Relaxed structures from a DFT study of Zr on Ge's site in GeO2 (P3121)

They can include metastable forms and reference structures, such as a clean host or a free molecule. Learned potentials proposed many of the starting structures, and made any amorphous part.

A periodic cell (Ge23O48Zr, charge +1, net moment 1 μB), relaxed in HSE06:
72
Lattice="-4.9875 -8.6387 0 -9.9751 0 0 0 0 -11.3487" pbc="T T T"
Ge -11.048 -1.997 -11.316
O -4.306 -4.554 -10.906
O -6.592 -0.44 -10.94
O -9.203 -4.747 -10.812
O -1.663 -0.448 -10.815
O -13.951 -7.192 -10.177
O -8.716 -7.372 -10.013
O -11.243 -3.086 -9.974
O -6.226 -2.911 -9.977
Ge -2.679 -0.002 -9.471
Zr -12.984 -8.622 -9.374
Ge -10.22 -4.387 -9.448
Ge -5.231 -4.263 -9.449
O -11.229 -5.712 -8.949
O -6.267 -5.552 -8.945
O -3.712 -1.292 -8.948
O -8.999 -1.471 -8.744
O -11.646 -8.215 -8.052
O -6.66 -8.189 -8.124
O -4.221 -3.883 -8.097
O -9.263 -4.093 -8.012
Ge -6.087 -6.643 -7.594
Ge -3.611 -2.345 -7.563
Ge -11.008 -6.67 -7.509
Ge -8.7 -2.564 -7.42
O -4.408 -6.904 -7.151
O -9.372 -6.913 -7.022
O -7.004 -2.641 -7.04
O -1.986 -2.607 -7.015
O -11.914 -6.039 -6.17
O -6.896 -6.024 -6.184
O -4.51 -1.674 -6.235
O -9.462 -1.892 -6.019
Ge -13.573 -6.28 -5.713
Ge -6.136 -1.939 -5.691
Ge -8.536 -6.239 -5.646
Ge -1.165 -1.992 -5.609
O -4.235 -4.746 -5.211
O -6.776 -0.417 -5.154
O -1.719 -0.41 -5.167
O -9.19 -4.712 -5.135
O -13.773 -7.355 -4.362
O -8.71 -7.307 -4.286
O -6.207 -2.98 -4.301
O -11.312 -3.066 -4.247
Ge -12.747 -8.632 -3.781
Ge -7.693 -8.622 -3.8
Ge -10.213 -4.327 -3.772
Ge -5.207 -4.313 -3.83
O -11.219 -5.652 -3.286
O -6.312 -5.555 -3.326
O -3.693 -1.323 -3.313
O -8.791 -1.278 -3.216
O -4.182 -3.921 -2.46
O -11.796 -8.208 -2.373
O -6.718 -8.204 -2.422
O -9.236 -3.905 -2.385
Ge -6.15 -6.631 -1.969
Ge -3.486 -2.407 -1.978
Ge -11.133 -6.674 -1.886
Ge -8.613 -2.371 -1.886
O -4.476 -6.746 -1.543
O -6.935 -2.605 -1.443
O -1.863 -2.614 -1.396
O -9.506 -6.946 -1.349
O -6.979 -6.015 -0.565
O -4.352 -1.748 -0.594
O -11.996 -5.984 -0.529
O -9.368 -1.746 -0.426
Ge -3.713 -6.083 -0.14
Ge -5.96 -2.094 -0.128
Ge -8.604 -6.28 -0.018

A periodic cell (Ge23O48Zr, charge +2), relaxed in DD-RSH-CAM:
72
Lattice="-4.9875 -8.6387 0 -9.9751 0 0 0 0 -11.3487" pbc="T T T"
Ge -6.38 -2.038 -11.161
O -4.237 -4.598 -10.884
O -9.191 -4.781 -10.848
O -1.729 -0.492 -10.81
O -13.892 -7.107 -10.09
O -7.445 -0.915 -10.092
O -11.087 -3.015 -9.958
O -8.563 -7.273 -9.929
O -6.246 -3.091 -9.841
Ge -7.593 -8.595 -9.46
Ge -10.157 -4.375 -9.499
Ge -5.095 -4.28 -9.44
O -8.405 -1.594 -9.311
O -11.143 -5.633 -8.899
O -6.157 -5.483 -8.837
O -3.623 -1.117 -8.741
Zr -13.774 -8.25 -8.635
O -6.27 -8.123 -8.343
O -9.093 -4.011 -8.161
O -4.073 -3.824 -8.148
O -12.073 -7.975 -7.87
Ge -8.332 -2.582 -7.714
Ge -11.105 -6.607 -7.487
Ge -6.118 -6.569 -7.546
Ge -3.506 -2.331 -7.529
O -4.441 -6.848 -7.061
O -1.868 -2.565 -7.107
O -9.522 -7.01 -6.979
O -6.806 -2.606 -7.022
O -9.41 -1.498 -6.833
O -7.009 -6.203 -6.182
O -11.953 -5.841 -6.187
O -4.368 -1.807 -6.138
Ge -10.893 -1.883 -5.862
Ge -8.621 -6.438 -5.628
Ge -13.52 -6.206 -5.616
Ge -5.99 -1.955 -5.623
O -9.13 -4.883 -5.159
O -1.651 -0.481 -5.193
O -4.295 -4.785 -5.065
O -6.612 -0.445 -5.123
O -10.841 -2.938 -4.525
O -13.645 -7.424 -4.436
O -8.678 -7.516 -4.315
O -6.265 -3.046 -4.339
Ge -10.113 -4.342 -3.867
Ge -12.605 -8.637 -3.793
Ge -2.641 -0.135 -3.796
Ge -5.312 -4.333 -3.736
O -6.307 -5.65 -3.291
O -11.177 -5.564 -3.287
O -8.611 -1.31 -3.328
O -3.706 -1.335 -3.177
O -6.642 -8.273 -2.482
O -9.22 -3.89 -2.479
O -11.728 -8.12 -2.417
O -4.502 -3.801 -2.319
Ge -6.128 -6.724 -1.959
Ge -8.711 -2.345 -1.962
Ge -11.093 -6.605 -1.91
Ge -3.897 -2.293 -1.755
O -4.479 -6.778 -1.479
O -9.519 -6.92 -1.302
O -7.197 -2.57 -1.19
O -2.345 -2.679 -1.146
O -9.709 -1.699 -0.74
O -6.966 -6.141 -0.577
O -11.993 -5.998 -0.568
O -4.852 -1.567 -0.463
Ge -3.667 -6.107 -0.133
Ge -8.571 -6.295 -0.015
Ge -1.24 -2.037 -0.025

A periodic cell (Ge23O48Zr, charge +1, net moment 1 μB), relaxed in DD-RSH-CAM:
72
Lattice="-4.9875 -8.6387 0 -9.9751 0 0 0 0 -11.3487" pbc="T T T"
Ge -11.066 -2.037 -11.34
O -6.676 -0.466 -10.978
O -4.31 -4.592 -10.905
O -9.215 -4.82 -10.79
O -1.644 -0.518 -10.776
O -13.804 -7.158 -10.145
O -8.656 -7.393 -10.045
O -11.178 -3.111 -9.992
O -6.222 -2.905 -10.013
Zr -12.766 -8.599 -9.527
Ge -7.633 -8.637 -9.477
Ge -10.233 -4.441 -9.472
Ge -5.237 -4.224 -9.495
O -11.211 -5.72 -8.905
O -6.225 -5.505 -8.931
O -3.661 -1.249 -8.904
O -8.994 -1.492 -8.679
O -6.63 -8.128 -8.175
O -4.234 -3.822 -8.162
O -9.243 -4.069 -8.085
O -11.708 -8.177 -8.013
Ge -6.09 -6.6 -7.609
Ge -3.624 -2.334 -7.58
Ge -11.064 -6.684 -7.472
Ge -8.684 -2.68 -7.304
O -4.464 -6.852 -7.097
O -9.444 -6.874 -6.978
O -7.026 -2.655 -6.97
O -2.031 -2.588 -6.993
O -4.541 -1.709 -6.266
O -11.968 -6.024 -6.174
O -6.957 -6.027 -6.238
O -9.541 -1.849 -6.105
Ge -3.624 -6.276 -5.698
Ge -6.116 -1.957 -5.656
Ge -8.552 -6.249 -5.649
Ge -1.216 -1.994 -5.607
O -4.254 -4.778 -5.164
O -9.182 -4.727 -5.133
O -6.785 -0.474 -5.132
O -1.746 -0.447 -5.132
O -13.741 -7.383 -4.392
O -8.668 -7.317 -4.312
O -11.254 -3.077 -4.287
O -6.177 -3.01 -4.311
Ge -12.733 -8.631 -3.784
Ge -7.693 -8.622 -3.781
Ge -10.183 -4.319 -3.776
Ge -5.194 -4.318 -3.803
O -11.165 -5.619 -3.267
O -6.267 -5.554 -3.292
O -3.661 -1.308 -3.27
O -8.732 -1.262 -3.18
O -11.756 -8.154 -2.458
O -4.173 -3.896 -2.481
O -6.717 -8.166 -2.447
O -9.225 -3.857 -2.429
Ge -6.153 -6.627 -1.958
Ge -11.129 -6.66 -1.904
Ge -8.583 -2.369 -1.874
Ge -3.537 -2.396 -1.946
O -4.515 -6.758 -1.473
O -6.955 -2.635 -1.401
O -1.932 -2.612 -1.371
O -9.534 -6.923 -1.337
O -12.016 -5.985 -0.586
O -7.014 -6.05 -0.589
O -4.408 -1.776 -0.601
O -9.412 -1.814 -0.449
Ge -3.694 -6.08 -0.135
Ge -6.026 -1.978 -0.118
Ge -8.609 -6.314 -0.029

A periodic cell (Ge23O48Zr), relaxed in DD-RSH-CAM:
72
Lattice="-4.9875 -8.6387 0 -9.9751 0 0 0 0 -11.3487" pbc="T T T"
Ge -11.081 -2.03 -11.326
O -6.689 -0.465 -10.955
O -4.297 -4.619 -10.896
O -9.215 -4.803 -10.767
O -1.683 -0.512 -10.776
O -13.88 -7.182 -10.119
O -8.661 -7.379 -10.022
O -11.215 -3.125 -10.005
O -6.202 -2.944 -10.023
Ge -5.223 -4.244 -9.491
Zr -7.821 -0.001 -9.458
Ge -2.66 0.001 -9.46
Ge -10.211 -4.393 -9.428
O -11.192 -5.692 -8.894
O -6.225 -5.513 -8.913
O -3.671 -1.26 -8.898
O -8.898 -1.452 -8.794
O -4.225 -3.835 -8.152
O -6.671 -8.124 -8.143
O -11.67 -8.174 -7.966
O -9.283 -4.019 -8.025
Ge -6.091 -6.608 -7.593
Ge -3.629 -2.34 -7.567
Ge -11.047 -6.671 -7.477
Ge -8.698 -2.507 -7.472
O -4.465 -6.855 -7.081
O -9.428 -6.867 -6.969
O -7.051 -2.64 -6.995
O -2.037 -2.587 -6.987
O -4.553 -1.732 -6.254
O -11.959 -6.017 -6.172
O -6.942 -6.035 -6.21
O -9.511 -1.867 -6.104
Ge -13.583 -6.279 -5.696
Ge -6.152 -1.977 -5.689
Ge -8.544 -6.247 -5.638
Ge -1.17 -2.007 -5.622
O -4.241 -4.782 -5.155
O -9.176 -4.754 -5.084
O -6.758 -0.481 -5.116
O -1.733 -0.471 -5.123
O -13.719 -7.38 -4.381
O -8.659 -7.334 -4.313
O -11.249 -3.082 -4.29
O -6.196 -3.03 -4.335
Ge -7.686 -8.637 -3.786
Ge -10.19 -4.323 -3.761
Ge -5.201 -4.316 -3.81
Ge -7.73 0 -3.785
O -6.257 -5.559 -3.281
O -3.67 -1.304 -3.261
O -11.182 -5.611 -3.237
O -8.729 -1.261 -3.189
O -11.746 -8.158 -2.454
O -4.19 -3.882 -2.487
O -6.722 -8.166 -2.446
O -9.231 -3.857 -2.416
Ge -11.139 -6.662 -1.882
Ge -6.156 -6.631 -1.946
Ge -8.597 -2.361 -1.874
Ge -3.558 -2.389 -1.933
O -4.524 -6.776 -1.461
O -6.974 -2.626 -1.395
O -1.958 -2.605 -1.358
O -9.54 -6.907 -1.317
O -7.025 -6.051 -0.583
O -12.037 -5.998 -0.575
O -4.445 -1.764 -0.607
O -9.455 -1.786 -0.49
Ge -3.708 -6.131 -0.096
Ge -6.062 -1.966 -0.094
Ge -8.618 -6.298 -0.004

A periodic cell (Ge23O48Zr, charge +1, net moment 1 μB), relaxed in DD-RSH-CAM:
72
Lattice="-4.9875 -8.6387 0 -9.9751 0 0 0 0 -11.3487" pbc="T T T"
Ge -6.165 -1.954 -11.346
Ge -1.195 -2.037 -11.334
O -4.3 -4.575 -10.934
O -9.219 -4.784 -10.808
O -1.739 -0.505 -10.8
O -6.836 -0.427 -10.604
O -13.919 -7.183 -10.273
O -8.633 -7.324 -9.981
O -11.24 -3.116 -9.994
O -6.23 -2.939 -9.956
Ge -7.642 -8.614 -9.458
Ge -10.21 -4.38 -9.465
Ge -5.182 -4.225 -9.499
Zr -13.238 -8.302 -8.911
O -11.157 -5.701 -8.906
O -6.155 -5.514 -8.92
O -3.673 -1.204 -8.85
O -8.944 -1.408 -8.698
O -6.525 -8.143 -8.219
O -4.163 -3.829 -8.182
O -9.253 -4.041 -8.066
O -11.627 -8.126 -7.913
Ge -6.029 -6.619 -7.626
Ge -3.592 -2.335 -7.561
Ge -10.904 -6.635 -7.477
Ge -8.68 -2.559 -7.445
O -4.311 -6.943 -7.233
O -9.286 -6.849 -6.993
O -7.025 -2.645 -7.008
O -1.995 -2.592 -7
O -6.799 -6.105 -6.192
O -11.866 -5.986 -6.194
O -4.52 -1.765 -6.237
O -9.48 -1.912 -6.071
Ge -13.481 -6.304 -5.738
Ge -6.124 -1.998 -5.688
Ge -8.426 -6.263 -5.622
Ge -11.123 -2.049 -5.608
O -4.247 -4.86 -5.207
O -9.081 -4.763 -5.112
O -6.718 -0.507 -5.089
O -1.736 -0.526 -5.102
O -13.694 -7.438 -4.481
O -6.194 -3.081 -4.365
O -8.612 -7.347 -4.312
O -11.237 -3.157 -4.306
Ge -5.215 -4.379 -3.851
Ge -10.139 -4.374 -3.802
Ge -7.728 -0.034 -3.784
Ge -2.702 -0.045 -3.767
O -11.101 -5.702 -3.313
O -6.301 -5.609 -3.345
O -8.775 -1.271 -3.222
O -3.745 -1.293 -3.237
O -4.282 -3.884 -2.485
O -11.819 -8.169 -2.402
O -6.718 -8.213 -2.432
O -9.223 -3.884 -2.433
Ge -6.18 -6.652 -1.983
Ge -11.126 -6.676 -1.905
Ge -3.693 -2.376 -1.905
Ge -8.696 -2.35 -1.891
O -4.52 -6.701 -1.571
O -9.556 -6.967 -1.281
O -2.103 -2.62 -1.32
O -7.079 -2.477 -1.323
O -7.029 -6.053 -0.614
O -12.034 -5.943 -0.637
O -4.586 -1.697 -0.58
O -9.564 -1.788 -0.527
Ge -3.711 -6.07 -0.203
Ge -8.617 -6.292 -0.01

A periodic cell (Ge23O48Zr, charge +2), relaxed in r2SCAN:
72
Lattice="-4.9875 -8.6387 0 -9.9751 0 0 0 0 -11.3487" pbc="T T T"
Ge -6.357 -2.016 -11.179
O -9.189 -4.671 -10.918
O -4.215 -4.493 -10.933
O -1.752 -0.398 -10.89
O -7.473 -0.853 -10.161
O -13.944 -7.044 -10.054
O -8.648 -7.22 -9.869
O -11.161 -2.95 -9.898
O -6.301 -3.067 -9.789
Ge -7.649 -8.603 -9.462
Ge -10.194 -4.365 -9.508
Ge -5.117 -4.305 -9.435
O -8.499 -1.661 -9.377
O -11.213 -5.683 -8.97
O -6.276 -5.522 -8.901
O -3.722 -1.194 -8.812
Zr -13.789 -8.28 -8.631
O -6.294 -8.203 -8.284
O -9.099 -4.096 -8.11
O -4.069 -3.951 -8.068
O -12.048 -8.069 -7.849
Ge -8.285 -2.624 -7.715
Ge -11.068 -6.652 -7.506
Ge -6.143 -6.573 -7.528
Ge -3.489 -2.382 -7.522
O -1.79 -2.615 -7.157
O -4.414 -6.841 -7.069
O -6.691 -2.654 -7.06
O -9.42 -7.054 -7.042
O -9.329 -1.459 -6.788
O -11.866 -5.817 -6.151
O -6.939 -6.106 -6.078
O -4.277 -1.756 -6.069
Ge -10.877 -1.851 -5.849
Ge -8.619 -6.384 -5.611
Ge -13.494 -6.164 -5.601
Ge -5.959 -1.912 -5.599
O -1.664 -0.37 -5.264
O -9.169 -4.766 -5.227
O -6.604 -0.339 -5.167
O -4.292 -4.675 -5.126
O -13.729 -7.369 -4.356
O -10.993 -2.869 -4.418
O -6.346 -2.988 -4.266
O -8.766 -7.456 -4.239
Ge -10.2 -4.338 -3.866
Ge -12.636 -8.631 -3.776
Ge -2.68 -0.135 -3.805
Ge -5.352 -4.341 -3.738
O -8.692 -1.36 -3.418
O -6.378 -5.709 -3.341
O -11.279 -5.636 -3.344
O -3.797 -1.386 -3.258
O -6.646 -8.373 -2.42
O -9.25 -3.986 -2.426
O -11.728 -8.232 -2.32
O -4.493 -3.908 -2.263
Ge -8.691 -2.386 -1.981
Ge -6.101 -6.766 -1.95
Ge -11.059 -6.65 -1.901
Ge -3.879 -2.331 -1.763
O -4.386 -6.832 -1.536
O -9.412 -6.964 -1.365
O -2.246 -2.737 -1.253
O -7.087 -2.624 -1.289
O -9.608 -1.644 -0.689
O -6.86 -6.089 -0.504
O -11.896 -5.975 -0.494
O -4.758 -1.521 -0.41
Ge -3.638 -6.07 -0.142
Ge -8.537 -6.248 -0.01
Ge -1.218 -1.999 -0.048
